Relaxed structures: KLaZrNbO6

In KLaZrNbO6, every Zr atom was replaced by Ti or Hf. Each began in the structure of KLaZrNbO6, and the atoms and the lattice relaxed within its symmetry.

KLaTiNbO6 (F-43m), held on the lattice of KLaZrNbO6, relaxed in PBEsol (Quantum ESPRESSO):
{"group": "F-43m", "cell": {"a": 8.123}, "sites": [["K", "4c", 0.25, 0.25, 0.25], ["La", "4d", 0.25, 0.25, 0.75], ["Nb", "4a", 0, 0, 0], ["O", "24f", 0, 0, 0.2506], ["Ti", "4b", 0, 0, 0.5]]}
